Tetragonal AgAuIn2S4 from first principles

AgAuIn2S4 was built from CuInS2 (I-42d) by replacing 50% of the Cu by Ag in an ordered pattern, then replacing Cu by Au.

How was it computed?
We optimised the atoms and lattice with plane-wave HSE06 in our DFT code, keeping the symmetry. For comparison we relaxed it with r2SCAN (our DFT code) and r2SCAN+SOC (our DFT code).

Computing times, on virtual CPUs of a shared AMD EPYC server
Method | k-points | One run
HSE06 (our DFT code) | 6×6×6 | 89 s on 6 CPUs
r2SCAN (our DFT code) | 6×6×6 | 80 s on 1 CPU
r2SCAN+SOC (our DFT code) | 6×6×6 | 80 s on 2 CPUs
revPBE0 (VASP) | 3×3×3 | not given
One run is the wall time to compute the 8-atom cell from scratch, at fixed geometry with those k-points, plus any analysis of its bands, orbitals and charges, which differs between methods. Semilocal runs correct the energies, forces and stresses of revPBE0 (VASP) for a coarse k-mesh, and a single run's time leaves them out.

A machine-learned potential finds that this structure, once disturbed, distorts and gains at least 20 meV per atom. The formation energy's elemental references include the S8 molecule.

Where are the atoms?
data_AgAuIn2S4
_symmetry_space_group_name_H-M 'I-4'
_symmetry_Int_Tables_number 82
_cell_length_a 5.862
_cell_length_b 5.862
_cell_length_c 11.41
_cell_angle_alpha 90
_cell_angle_beta 90
_cell_angle_gamma 90
loop_
_atom_site_label
_atom_site_fract_x
_atom_site_fract_y
_atom_site_fract_z
S1 0.2528 0.2392 0.3764
Ag1 0 0.5 0.25
Au1 0 0 0
In1 0.5 0 0.25
In2 0 0 0.5

What does the calculation predict?
Property | Method and value
Band gap (eV) | HSE06 gives 0.91, r2SCAN gives 0.25, r2SCAN+SOC gives 0.16
Formation energy (eV/atom) | HSE06 gives −0.470, r2SCAN gives −0.501, r2SCAN+SOC gives −0.496
Volume per atom (Å³) | HSE06 gives 24.50, r2SCAN gives 24.38, r2SCAN+SOC gives 24.29
Highest TO phonon at Γ (cm⁻¹) | HSE06 gives 327, r2SCAN gives 319

revPBE0 typically makes a semiconductor's gap 0.6 eV too wide. The hybrid revPBE0 in the program VASP disagrees on the band gap, giving 1.65 eV. GAM in the program VASP disagrees on the formation energy, giving −0.298 eV/atom.

What is known of its stability?
At 0 K, HSE06 finds a vibration that is very soft or unstable.